Relaxed structures: Be26AsTe25

A second As atom was put on Te sites at different distances from the first, in As-doped BeTe. All runs used one cell of 52 atoms, in which the atoms and the lattice relaxed.

Be26AsTe25 (R3), relaxed in r2SCAN+D3(BJ):
{"group": "R3", "cell": {"a": 14.12, "c": 20.828}, "sites": [["As", "3a", 0, 0, 0.9085], ["Be", "3a", 0, 0, 0.0158], ["Be", "3a", 0, 0, 0.2822], ["Be", "9b", 0.026, 0.5922, 0.9494], ["Be", "9b", 0.0281, 0.5911, 0.6916], ["Be", "9b", 0.0516, 0.1801, 0.3583], ["Be", "9b", 0.0524, 0.1815, 0.617], ["Be", "9b", 0.1019, 0.3587, 0.9487], ["Be", "9b", 0.1049, 0.36, 0.6919], ["Be", "9b", 0.1641, 0.1174, 0.9471], ["Be", "9b", 0.1793, 0.1279, 0.6928], ["Te", "3a", 0, 0, 0.4024], ["Te", "9b", 0.0258, 0.5905, 0.0695], ["Te", "9b", 0.0286, 0.5901, 0.5719], ["Te", "9b", 0.0515, 0.1796, 0.7371], ["Te", "9b", 0.0525, 0.1799, 0.2383], ["Te", "9b", 0.102, 0.3587, 0.0691], ["Te", "9b", 0.1051, 0.3614, 0.5722], ["Te", "9b", 0.1777, 0.127, 0.0695], ["Te", "9b", 0.1796, 0.128, 0.5727]]}

Be26AsTe25 (R3), relaxed in rVV10:
{"group": "R3", "cell": {"a": 14.26, "c": 20.822}, "sites": [["As", "3a", 0, 0, 0.1363], ["Be", "3a", 0, 0, 0.2447], ["Be", "3a", 0, 0, 0.5127], ["Be", "9b", 0.026, 0.5923, 0.18], ["Be", "9b", 0.0278, 0.591, 0.9227], ["Be", "9b", 0.0517, 0.18, 0.5896], ["Be", "9b", 0.0525, 0.1816, 0.8478], ["Be", "9b", 0.1019, 0.3588, 0.1791], ["Be", "9b", 0.1047, 0.3597, 0.9231], ["Be", "9b", 0.1634, 0.117, 0.177], ["Be", "9b", 0.1792, 0.1279, 0.9244], ["Te", "3a", 0, 0, 0.6344], ["Te", "9b", 0.0259, 0.5905, 0.3015], ["Te", "9b", 0.0285, 0.5899, 0.8017], ["Te", "9b", 0.0515, 0.1796, 0.9692], ["Te", "9b", 0.0527, 0.1799, 0.4682], ["Te", "9b", 0.1021, 0.3587, 0.3009], ["Te", "9b", 0.105, 0.3613, 0.802], ["Te", "9b", 0.1772, 0.1266, 0.3006], ["Te", "9b", 0.1796, 0.1279, 0.8028]]}

Be13AsTe12 (P1), close pair, relaxed in r2SCAN+D3(BJ):
52
Lattice="-5.8259 -5.6366 6.9431 -1.9426 7.8685 6.9232 -7.7756 2.2633 -6.9429" pbc="T T T"
Be -7.769 2.232 -4.262
Be -7.963 -0.08 -2.663
Be -9.717 3.368 -2.706
Be -5.816 3.369 -2.728
As -9.77 -1.131 -1.828
Te -7.779 2.222 -1.778
Te -3.838 2.266 -1.777
Te -9.718 5.645 -1.783
Te -11.649 -2.258 1.721
Te -7.738 -2.264 1.744
Te -9.705 1.106 1.728
Te -1.929 1.116 1.739
Te -11.665 4.508 1.733
Te -7.778 4.49 1.744
Te -3.882 4.509 1.738
Te -9.761 7.859 1.733
Te -5.809 1.111 1.751
Be -9.692 -3.371 2.683
Be -3.87 -0.05 2.697
Be -11.658 -0.007 2.655
Be -7.758 -0.027 2.683
Be -9.737 3.368 2.677
Be -5.823 3.371 2.677
Be -1.94 3.375 2.666
Be -7.812 6.749 2.678
Be -11.697 6.741 2.87
Be -9.705 1.125 4.225
Be -13.603 1.169 4.22
Be -7.782 4.495 4.248
Be -3.879 4.53 4.239
Be -5.863 7.884 4.237
Be -3.88 -2.434 4.297
Be -7.582 -2.325 4.27
Be -5.797 1.106 4.252
Be -11.673 4.669 4.265
As -5.783 -3.374 5.114
Te -3.869 -0.076 5.17
Te -11.664 0.001 5.151
Te -7.744 -0.02 5.168
Te -13.618 3.443 5.158
Te -9.742 3.393 5.161
Te -5.816 3.378 5.169
Te -7.836 6.747 5.16
Te -3.887 6.795 5.159
Te -5.823 -1.133 8.667
Te -11.678 2.242 8.68
Te -7.774 2.266 8.677
Te -5.826 5.589 8.665
Be -9.707 1.133 9.619
Be -5.835 1.133 9.623
Be -7.743 4.493 9.813
Be -7.768 2.428 11.21

Be13AsTe12 (P1), close pair, relaxed in rVV10:
52
Lattice="-5.8839 -5.6927 6.9395 -1.9605 7.9473 6.9213 -7.8555 2.2848 -6.942" pbc="T T T"
Be -7.847 2.256 -4.278
Be -8.054 -0.084 -2.652
Be -9.817 3.401 -2.707
Be -5.874 3.401 -2.736
As -9.87 -1.143 -1.771
Te -7.859 2.246 -1.766
Te -3.879 2.289 -1.764
Te -9.816 5.703 -1.772
Te -11.766 -2.282 1.685
Te -7.81 -2.291 1.728
Te -9.801 1.117 1.695
Te -5.868 1.123 1.724
Te -1.948 1.128 1.709
Te -7.855 4.534 1.718
Te -11.781 4.558 1.72
Te -3.921 4.553 1.71
Te -9.862 7.934 1.717
Be -11.774 -0.008 2.63
Be -1.958 3.409 2.649
Be -9.794 -3.406 2.665
Be -7.836 -0.027 2.667
Be -3.908 -0.045 2.686
Be -9.831 3.398 2.664
Be -5.88 3.404 2.664
Be -7.887 6.815 2.667
Be -11.811 6.808 2.904
Be -9.803 1.137 4.218
Be -13.741 1.181 4.211
Be -3.917 4.576 4.238
Be -5.922 7.962 4.238
Be -3.92 -2.467 4.31
Be -7.649 -2.352 4.277
Be -5.856 1.119 4.253
Be -7.859 4.54 4.251
Be -11.792 4.723 4.277
As -5.84 -3.407 5.169
Te -3.908 -0.073 5.185
Te -11.782 0.001 5.154
Te -7.823 -0.018 5.18
Te -9.838 3.425 5.175
Te -5.873 3.413 5.183
Te -13.755 3.475 5.173
Te -7.916 6.814 5.175
Te -3.929 6.862 5.176
Te -5.879 -1.145 8.631
Te -11.793 2.263 8.65
Te -7.85 2.292 8.664
Te -5.882 5.639 8.661
Be -9.805 1.14 9.605
Be -5.891 1.139 9.61
Be -7.82 4.537 9.844
Be -7.845 2.46 11.222

Be13AsTe12 (P-1), middle pair, relaxed in r2SCAN+D3(BJ):
{"group": "P-1", "cell": {"a": 10.656, "b": 10.668, "c": 10.672, "alpha": 82.13, "beta": 82.31, "gamma": 82.39}, "sites": [["As", "2i", 0.3704, 0.1001, 0.2923], ["Be", "2i", 0.0236, 0.8327, 0.258], ["Be", "2i", 0.0522, 0.3981, 0.4357], ["Be", "2i", 0.1033, 0.0627, 0.9461], ["Be", "2i", 0.1303, 0.6285, 0.1304], ["Be", "2i", 0.1821, 0.2905, 0.638], ["Be", "2i", 0.2079, 0.8634, 0.8186], ["Be", "2i", 0.2576, 0.5232, 0.3311], ["Be", "2i", 0.2931, 0.0924, 0.4985], ["Be", "2i", 0.3332, 0.757, 0.0248], ["Be", "2i", 0.3625, 0.3062, 0.2142], ["Be", "2i", 0.4244, 0.9788, 0.7123], ["Be", "2i", 0.4376, 0.5526, 0.8989], ["Be", "2i", 0.4782, 0.2066, 0.3994], ["Te", "2i", 0.0196, 0.0562, 0.172], ["Te", "2i", 0.0621, 0.1728, 0.5175], ["Te", "2i", 0.0959, 0.2876, 0.8623], ["Te", "2i", 0.1381, 0.4022, 0.2128], ["Te", "2i", 0.1734, 0.5173, 0.5556], ["Te", "2i", 0.2127, 0.6373, 0.9047], ["Te", "2i", 0.2493, 0.7498, 0.2497], ["Te", "2i", 0.291, 0.8682, 0.5935], ["Te", "2i", 0.3294, 0.9805, 0.9381], ["Te", "2i", 0.4074, 0.208, 0.6313], ["Te", "2i", 0.4428, 0.326, 0.984], ["Te", "2i", 0.4813, 0.4398, 0.326]]}

Be13AsTe12 (P-1), middle pair, relaxed in rVV10:
{"group": "P-1", "cell": {"a": 10.717, "b": 10.725, "c": 10.734, "alpha": 82.6, "beta": 82.76, "gamma": 82.8}, "sites": [["As", "2i", 0.3675, 0.0974, 0.2894], ["Be", "2i", 0.0239, 0.8333, 0.2587], ["Be", "2i", 0.0518, 0.3977, 0.4354], ["Be", "2i", 0.1035, 0.0628, 0.9464], ["Be", "2i", 0.1306, 0.6284, 0.1306], ["Be", "2i", 0.1821, 0.2906, 0.6384], ["Be", "2i", 0.2079, 0.8633, 0.8187], ["Be", "2i", 0.2577, 0.524, 0.3316], ["Be", "2i", 0.2929, 0.0917, 0.4969], ["Be", "2i", 0.3336, 0.7577, 0.0259], ["Be", "2i", 0.3622, 0.3047, 0.2138], ["Be", "2i", 0.4258, 0.979, 0.7133], ["Be", "2i", 0.4378, 0.5521, 0.8988], ["Be", "2i", 0.4762, 0.2051, 0.3977], ["Te", "2i", 0.0205, 0.0575, 0.173], ["Te", "2i", 0.061, 0.1717, 0.5162], ["Te", "2i", 0.0965, 0.2884, 0.8632], ["Te", "2i", 0.1372, 0.4013, 0.2119], ["Te", "2i", 0.1743, 0.5181, 0.5568], ["Te", "2i", 0.2121, 0.6365, 0.9042], ["Te", "2i", 0.2504, 0.7512, 0.2513], ["Te", "2i", 0.2911, 0.8672, 0.5932], ["Te", "2i", 0.3304, 0.9817, 0.9397], ["Te", "2i", 0.4081, 0.2086, 0.6314], ["Te", "2i", 0.4417, 0.3248, 0.9827], ["Te", "2i", 0.4818, 0.4401, 0.3266]]}

Be13AsTe12 (P1), far pair, relaxed in r2SCAN+D3(BJ):
52
Lattice="-5.8466 -5.6255 6.9311 -1.9405 7.8569 6.9227 -7.7849 2.2434 -6.9276" pbc="T T T"
Be -7.78 2.236 -4.059
Be -7.821 0.172 -2.654
Be -9.582 3.256 -2.671
Be -5.979 3.274 -2.666
Te -9.767 -1.095 -1.757
As -7.779 2.241 -1.829
Te -3.891 2.25 -1.76
Te -9.706 5.578 -1.769
Te -11.705 -2.274 1.735
Te -7.786 -2.273 1.739
Te -9.724 1.095 1.73
Te -5.828 1.115 1.735
Te -1.919 1.101 1.729
Te -11.68 4.482 1.744
Te -7.788 4.479 1.729
Te -3.876 4.486 1.736
Te -9.745 7.868 1.738
Be -9.743 -3.364 2.699
Be -11.673 -0.038 2.678
Be -7.771 -0.038 2.676
Be -3.867 -0.014 2.692
Be -9.729 3.348 2.667
Be -1.933 3.34 2.677
Be -5.829 3.366 2.666
Be -7.81 6.736 2.682
Be -11.687 6.751 2.694
Be -13.628 1.127 4.233
Be -9.726 1.075 4.225
Be -5.811 1.118 4.232
Be -11.679 4.501 4.241
Be -7.798 4.507 4.227
Be -3.864 4.498 4.232
Be -7.662 -2.345 4.269
Be -4.06 -2.332 4.282
Be -5.849 7.859 4.252
As -5.858 -3.372 5.104
Te -11.692 -0.04 5.161
Te -7.75 -0.04 5.16
Te -3.865 -0.031 5.165
Te -9.731 3.345 5.16
Te -13.646 3.401 5.167
Te -5.828 3.386 5.158
Te -7.824 6.764 5.165
Te -3.866 6.766 5.163
Te -5.836 -1.14 8.663
Te -11.692 2.227 8.681
Te -7.788 2.253 8.665
Te -5.861 5.599 8.67
Be -9.715 1.122 9.612
Be -5.859 1.123 9.613
Be -7.79 4.481 9.797
Be -7.794 2.417 11.2

Be13AsTe12 (P1), far pair, relaxed in rVV10:
52
Lattice="-5.9076 -5.6805 6.9281 -1.96 7.9369 6.9229 -7.8629 2.2628 -6.9239" pbc="T T T"
Be -7.858 2.257 -4.027
Be -9.672 3.281 -2.662
Be -6.046 3.3 -2.655
Be -7.902 0.181 -2.642
As -7.857 2.262 -1.776
Te -9.803 5.633 -1.752
Te -9.865 -1.109 -1.734
Te -3.93 2.269 -1.738
Te -11.829 -2.301 1.719
Te -7.861 -2.3 1.726
Te -9.823 1.107 1.698
Te -5.889 1.125 1.705
Te -1.935 1.11 1.712
Te -11.799 4.526 1.721
Te -7.867 4.524 1.7
Te -3.917 4.532 1.709
Te -9.842 7.951 1.727
Be -5.889 3.398 2.65
Be -9.843 -3.398 2.69
Be -11.79 -0.037 2.661
Be -7.853 -0.035 2.661
Be -3.908 -0.011 2.681
Be -9.826 3.381 2.652
Be -1.953 3.377 2.662
Be -11.803 6.815 2.69
Be -7.886 6.799 2.674
Be -13.767 1.14 4.232
Be -9.826 1.085 4.219
Be -5.87 1.13 4.229
Be -11.798 4.546 4.245
Be -3.903 4.544 4.231
Be -7.878 4.554 4.224
Be -7.734 -2.374 4.28
Be -4.111 -2.36 4.296
Be -5.908 7.937 4.261
As -5.919 -3.406 5.161
Te -11.811 -0.039 5.172
Te -7.829 -0.038 5.172
Te -3.907 -0.029 5.181
Te -13.782 3.434 5.186
Te -9.828 3.377 5.171
Te -5.888 3.421 5.17
Te -7.903 6.83 5.183
Te -3.905 6.831 5.185
Te -5.898 -1.148 8.632
Te -11.811 2.25 8.658
Te -7.868 2.283 8.654
Te -5.926 5.653 8.659
Be -9.816 1.131 9.604
Be -5.918 1.133 9.602
Be -7.869 4.527 9.833
Be -7.875 2.45 11.214
